Relaxed structures: SrAgO2

In SrAgO2, a fraction x of the Sr atoms was replaced by Ba. Every composition used one cell of 12 atoms with 3 of these sites, and the atoms and the lattice relaxed.

SrAgO2 (started in P4/mmm), relaxed in BEEF-vdW (VASP):
{"group": "C2/m", "cell": {"a": 6.047, "b": 6.049, "c": 3.432, "beta": 90.01}, "sites": [["Ag", "2a", 0, 0, 0], ["O", "4e", 0.25, 0.25, 0], ["Sr", "2d", 0, 0.5, 0.5]]}

SrAgO2 (P4/mmm), relaxed in HSEsol (our DFT code):
{"group": "P4/mmm", "cell": {"a": 4.148, "c": 3.327}, "sites": [["Ag", "1a", 0, 0, 0], ["O", "2f", 0, 0.5, 0], ["Sr", "1d", 0.5, 0.5, 0.5]]}

SrAgO2 (started in P4/mmm), relaxed in HSE06 (our DFT code):
{"group": "C2/m", "cell": {"a": 5.93, "b": 5.93, "c": 3.381, "beta": 90.01}, "sites": [["Ag", "2a", 0, 0, 0], ["O", "4e", 0.25, 0.25, 0], ["Sr", "2d", 0, 0.5, 0.5]]}

SrAgO2 (started in P4/mmm), relaxed in vdW-DF (SIESTA):
{"group": "C2/m", "cell": {"a": 6.105, "b": 6.108, "c": 3.434, "beta": 90.04}, "sites": [["Ag", "2a", 0, 0, 0], ["O", "4e", 0.25, 0.25, 0], ["Sr", "2d", 0, 0.5, 0.5]]}

BaSr2Ag3O6 (C2/m), relaxed in BEEF-vdW (VASP):
{"group": "C2/m", "cell": {"a": 9.346, "b": 6.09, "c": 7.016, "beta": 100.81}, "sites": [["Ag", "2a", 0, 0, 0], ["Ag", "4i", 0.1687, 0.5, 0.6694], ["Ba", "2c", 0, 0, 0.5], ["O", "4f", 0.25, 0.25, 0.5], ["O", "8j", 0.0884, 0.256, 0.8445], ["Sr", "4i", 0.1657, 0.5, 0.1617]]}

BaSr2Ag3O6 (C2/m), relaxed in HSEsol (our DFT code):
{"group": "C2/m", "cell": {"a": 9.079, "b": 5.904, "c": 6.805, "beta": 100.7}, "sites": [["Ag", "2a", 0, 0, 0], ["Ag", "4i", 0.1698, 0.5, 0.6705], ["Ba", "2c", 0, 0, 0.5], ["O", "4f", 0.25, 0.25, 0.5], ["O", "8j", 0.0883, 0.2566, 0.8438], ["Sr", "4i", 0.1655, 0.5, 0.1628]]}

BaSr2Ag3O6 (C2/m), relaxed in HSE06 (our DFT code):
{"group": "C2/m", "cell": {"a": 9.203, "b": 5.969, "c": 6.889, "beta": 100.43}, "sites": [["Ag", "2a", 0, 0, 0], ["Ag", "4i", 0.1696, 0.5, 0.6702], ["Ba", "2c", 0, 0, 0.5], ["O", "4f", 0.25, 0.25, 0.5], ["O", "8j", 0.0889, 0.2562, 0.8438], ["Sr", "4i", 0.1659, 0.5, 0.1616]]}

BaSr2Ag3O6 (C2/m), relaxed in vdW-DF (SIESTA):
{"group": "C2/m", "cell": {"a": 9.399, "b": 6.154, "c": 7.074, "beta": 101.26}, "sites": [["Ag", "2a", 0, 0, 0], ["Ag", "4i", 0.1686, 0.5, 0.6694], ["Ba", "2c", 0, 0, 0.5], ["O", "4f", 0.25, 0.25, 0.5], ["O", "8j", 0.0881, 0.2569, 0.8453], ["Sr", "4i", 0.1651, 0.5, 0.1618]]}

Ba2SrAg3O6 (C2/m), relaxed in PBEsol (our DFT code) (doubtful: it relaxed to a cell whose proportions differ from the given one's by over 8%):
{"group": "C2/m", "cell": {"a": 9.276, "b": 5.958, "c": 6.91, "beta": 99.43}, "sites": [["Ag", "2a", 0, 0, 0], ["Ag", "4i", 0.1632, 0.5, 0.6628], ["Ba", "4i", 0.1679, 0.5, 0.1685], ["O", "4f", 0.25, 0.25, 0.5], ["O", "8j", 0.0769, 0.2428, 0.82], ["Sr", "2c", 0, 0, 0.5]]}

Ba2SrAg3O6 (C2/m), relaxed in HSEsol (our DFT code):
{"group": "C2/m", "cell": {"a": 9.245, "b": 5.935, "c": 6.883, "beta": 99.46}, "sites": [["Ag", "2a", 0, 0, 0], ["Ag", "4i", 0.1628, 0.5, 0.662], ["Ba", "4i", 0.1681, 0.5, 0.1682], ["O", "4f", 0.25, 0.25, 0.5], ["O", "8j", 0.0768, 0.2434, 0.8208], ["Sr", "2c", 0, 0, 0.5]]}

Ba2SrAg3O6 (C2/m), relaxed in vdW-DF (SIESTA):
{"group": "C2/m", "cell": {"a": 9.568, "b": 6.195, "c": 7.159, "beta": 100.15}, "sites": [["Ag", "2a", 0, 0, 0], ["Ag", "4i", 0.164, 0.5, 0.6636], ["Ba", "4i", 0.1682, 0.5, 0.1698], ["O", "4f", 0.25, 0.25, 0.5], ["O", "8j", 0.077, 0.2424, 0.8194], ["Sr", "2c", 0, 0, 0.5]]}

BaAgO2 (Cmmm), relaxed in r2SCAN (our DFT code):
{"group": "Cmmm", "cell": {"a": 6.04, "b": 6.043, "c": 3.67}, "sites": [["Ag", "2a", 0, 0, 0], ["Ba", "2c", 0, 0.5, 0.5], ["O", "4e", 0.25, 0.25, 0]]}

BaAgO2 (started in Cmmm), relaxed in HSEsol (our DFT code):
{"group": "C2/m", "cell": {"a": 5.965, "b": 5.967, "c": 3.621, "beta": 90.02}, "sites": [["Ag", "2a", 0, 0, 0], ["Ba", "2d", 0, 0.5, 0.5], ["O", "4e", 0.25, 0.25, 0]]}

BaAgO2 (Cmmm), relaxed in HSE06 (our DFT code):
{"group": "Cmmm", "cell": {"a": 6.036, "b": 6.037, "c": 3.671}, "sites": [["Ag", "2a", 0, 0, 0], ["Ba", "2c", 0, 0.5, 0.5], ["O", "4e", 0.25, 0.25, 0]]}

BaAgO2 (Cmmm), relaxed in vdW-DF (SIESTA):
{"group": "Cmmm", "cell": {"a": 6.23, "b": 6.234, "c": 3.723}, "sites": [["Ag", "2a", 0, 0, 0], ["Ba", "2c", 0, 0.5, 0.5], ["O", "4e", 0.25, 0.25, 0]]}
